Relaxed structures: HfZrSi2O8

In HfZrSi2O8 at 1.5 GPa, every Hf atom was replaced by Ge, Nb or Sn. Each began in the structure of HfZrSi2O8, and the atoms and the lattice relaxed at 1.5 GPa within its symmetry.

HfZrSi2O8 (Amm2), at 1.5 GPa, relaxed in PBEsol (VASP):
{"group": "Amm2", "cell": {"a": 3.61, "b": 6.006, "c": 11.792}, "sites": [["Hf", "2a", 0, 0, 0.5292], ["O", "2b", 0.5, 0, 0.0957], ["O", "2b", 0.5, 0, 0.2972], ["O", "2b", 0.5, 0, 0.5992], ["O", "2b", 0.5, 0, 0.8001], ["O", "4d", 0, 0.2426, 0.425], ["O", "4d", 0, 0.2488, 0.6778], ["Si", "4e", 0.5, 0.2496, 0.2263], ["Zr", "2a", 0, 0, 0.0203]]}

GeZrSi2O8 (Amm2), at 1.5 GPa, relaxed in PBEsol (VASP):
{"group": "Amm2", "cell": {"a": 3.55, "b": 5.869, "c": 11.329}, "sites": [["Ge", "2a", 0, 0, 0.5393], ["O", "2b", 0.5, 0, 0.091], ["O", "2b", 0.5, 0, 0.2968], ["O", "2b", 0.5, 0, 0.5968], ["O", "2b", 0.5, 0, 0.8096], ["O", "4d", 0, 0.2121, 0.4303], ["O", "4d", 0, 0.238, 0.6757], ["Si", "4e", 0.5, 0.2492, 0.224], ["Zr", "2a", 0, 0, 0.0066]]}

NbZrSi2O8 (Amm2), at 1.5 GPa, relaxed in PBEsol (VASP):
{"group": "Amm2", "cell": {"a": 3.627, "b": 5.913, "c": 11.924}, "sites": [["Nb", "2a", 0, 0, 0.535], ["O", "2b", 0.5, 0, 0.0974], ["O", "2b", 0.5, 0, 0.2967], ["O", "2b", 0.5, 0, 0.5958], ["O", "2b", 0.5, 0, 0.797], ["O", "4d", 0, 0.2331, 0.4268], ["O", "4d", 0, 0.2476, 0.6761], ["Si", "4e", 0.5, 0.247, 0.2249], ["Zr", "2a", 0, 0, 0.0226]]}

SnZrSi2O8 (Amm2), at 1.5 GPa, relaxed in PBEsol (VASP):
{"group": "Amm2", "cell": {"a": 3.629, "b": 5.943, "c": 11.852}, "sites": [["O", "2b", 0.5, 0, 0.0933], ["O", "2b", 0.5, 0, 0.295], ["O", "2b", 0.5, 0, 0.6032], ["O", "2b", 0.5, 0, 0.8017], ["O", "4d", 0, 0.2386, 0.4235], ["O", "4d", 0, 0.2483, 0.6782], ["Si", "4e", 0.5, 0.25, 0.726], ["Sn", "2a", 0, 0, 0.5342], ["Zr", "2a", 0, 0, 0.0171]]}
